Relaxed structures: HfVSn

In HfVSn, a fraction x of the Hf atoms was replaced by Zr. Every composition used one cell of 12 atoms with 4 of these sites, and the atoms and the lattice relaxed.

HfVSn (I4/mmm), relaxed in r2SCAN:
{"group": "I4/mmm", "cell": {"a": 3.927, "c": 14.907}, "sites": [["Hf", "4e", 0, 0, 0.1731], ["Sn", "4e", 0, 0, 0.37], ["V", "4c", 0, 0.5, 0]]}

HfVSn (I4/mmm), relaxed in r2SCAN+D3(BJ)-ATM+SOC:
{"group": "I4/mmm", "cell": {"a": 3.908, "c": 14.878}, "sites": [["Hf", "4e", 0, 0, 0.1737], ["Sn", "4e", 0, 0, 0.37], ["V", "4c", 0, 0.5, 0]]}

HfVSn (I4/mmm), relaxed in HSE06:
{"group": "I4/mmm", "cell": {"a": 3.884, "c": 15.115}, "sites": [["Hf", "4e", 0, 0, 0.1781], ["Sn", "4e", 0, 0, 0.3726], ["V", "4c", 0, 0.5, 0]]}

HfVSn (I4/mmm), relaxed in HSE03:
{"group": "I4/mmm", "cell": {"a": 3.896, "c": 15.067}, "sites": [["Hf", "4e", 0, 0, 0.1769], ["Sn", "4e", 0, 0, 0.372], ["V", "4c", 0, 0.5, 0]]}

Hf3ZrV4Sn4 (Amm2), relaxed in PBEsol:
{"group": "Amm2", "cell": {"a": 5.501, "b": 5.501, "c": 14.907}, "sites": [["Hf", "2a", 0, 0, 0.8252], ["Hf", "2b", 0.5, 0, 0.3255], ["Hf", "2b", 0.5, 0, 0.6743], ["Sn", "2a", 0, 0, 0.3716], ["Sn", "2a", 0, 0, 0.6287], ["Sn", "2b", 0.5, 0, 0.1295], ["Sn", "2b", 0.5, 0, 0.8701], ["V", "8f", 0.2528, 0.2495, 0.4998], ["Zr", "2a", 0, 0, 0.176]]}

Hf3ZrV4Sn4 (Amm2), relaxed in HSE03 (doubtful: the cells may differ in a second way, such as a distortion that only some of them made, so their differences needn't come from the stated change):
{"group": "Amm2", "cell": {"a": 5.508, "b": 5.508, "c": 15.174}, "sites": [["Hf", "2a", 0, 0, 0.8213], ["Hf", "2b", 0.5, 0, 0.3223], ["Hf", "2b", 0.5, 0, 0.6775], ["Sn", "2a", 0, 0, 0.3732], ["Sn", "2a", 0, 0, 0.6271], ["Sn", "2b", 0.5, 0, 0.1274], ["Sn", "2b", 0.5, 0, 0.8724], ["V", "8f", 0.2614, 0.2398, 0.4999], ["Zr", "2a", 0, 0, 0.1795]]}

HfZrV2Sn2 (Cmcm), relaxed in PBEsol:
{"group": "Cmcm", "cell": {"a": 5.503, "b": 14.965, "c": 5.503}, "sites": [["Hf", "4c", 0, 0.0754, 0.75], ["Sn", "4c", 0, 0.1208, 0.25], ["Sn", "4c", 0, 0.3784, 0.25], ["V", "8d", 0.25, 0.25, 0], ["Zr", "4c", 0, 0.4261, 0.75]]}

HfZrV2Sn2 (Cmcm), relaxed in r2SCAN+D3(BJ)-ATM+SOC:
{"group": "Cmcm", "cell": {"a": 5.533, "b": 15.011, "c": 5.533}, "sites": [["Hf", "4c", 0, 0.0761, 0.75], ["Sn", "4c", 0, 0.1205, 0.25], ["Sn", "4c", 0, 0.3785, 0.25], ["V", "8d", 0.25, 0.25, 0], ["Zr", "4c", 0, 0.4256, 0.75]]}

HfZrV2Sn2 (Cmcm), relaxed in HSE06:
{"group": "Cmcm", "cell": {"a": 5.503, "b": 15.176, "c": 5.503}, "sites": [["Hf", "4c", 0, 0.4273, 0.75], ["Sn", "4c", 0, 0.123, 0.25], ["Sn", "4c", 0, 0.3775, 0.25], ["V", "8d", 0.25, 0.25, 0], ["Zr", "4c", 0, 0.0715, 0.75]]}

HfZrV2Sn2 (Cmcm), relaxed in HSE03:
{"group": "Cmcm", "cell": {"a": 5.514, "b": 15.156, "c": 5.514}, "sites": [["Hf", "4c", 0, 0.4266, 0.75], ["Sn", "4c", 0, 0.1227, 0.25], ["Sn", "4c", 0, 0.3779, 0.25], ["V", "8d", 0.25, 0.25, 0], ["Zr", "4c", 0, 0.0721, 0.75]]}

HfZr3V4Sn4 (Amm2), relaxed in PBEsol:
{"group": "Amm2", "cell": {"a": 5.506, "b": 5.506, "c": 15.014}, "sites": [["Hf", "2b", 0.5, 0, 0.3256], ["Sn", "2a", 0, 0, 0.3719], ["Sn", "2a", 0, 0, 0.6277], ["Sn", "2b", 0.5, 0, 0.1292], ["Sn", "2b", 0.5, 0, 0.8711], ["V", "8f", 0.2527, 0.2495, 0.4998], ["Zr", "2a", 0, 0, 0.1759], ["Zr", "2a", 0, 0, 0.8238], ["Zr", "2b", 0.5, 0, 0.6757]]}

HfZr3V4Sn4 (Amm2), relaxed in HSE03 (doubtful: the cells may differ in a second way, such as a distortion that only some of them made, so their differences needn't come from the stated change):
{"group": "Amm2", "cell": {"a": 5.515, "b": 5.514, "c": 15.261}, "sites": [["Hf", "2b", 0.5, 0, 0.6772], ["Sn", "2a", 0, 0, 0.3734], ["Sn", "2a", 0, 0, 0.6268], ["Sn", "2b", 0.5, 0, 0.1268], ["Sn", "2b", 0.5, 0, 0.873], ["V", "8f", 0.263, 0.2369, 0.5002], ["Zr", "2a", 0, 0, 0.1795], ["Zr", "2a", 0, 0, 0.8208], ["Zr", "2b", 0.5, 0, 0.3218]]}

ZrVSn (I4/mmm), relaxed in PBEsol:
{"group": "I4/mmm", "cell": {"a": 3.896, "c": 15.062}, "sites": [["Sn", "4e", 0, 0, 0.3718], ["V", "4c", 0, 0.5, 0], ["Zr", "4e", 0, 0, 0.1758]]}

ZrVSn (I4/mmm), relaxed in r2SCAN+D3(BJ)-ATM+SOC:
{"group": "I4/mmm", "cell": {"a": 3.92, "c": 15.123}, "sites": [["Sn", "4e", 0, 0, 0.3718], ["V", "4c", 0, 0.5, 0], ["Zr", "4e", 0, 0, 0.1753]]}

ZrVSn (I4/mmm), relaxed in HSE03:
{"group": "I4/mmm", "cell": {"a": 3.904, "c": 15.228}, "sites": [["Sn", "4e", 0, 0, 0.3727], ["V", "4c", 0, 0.5, 0], ["Zr", "4e", 0, 0, 0.1773]]}
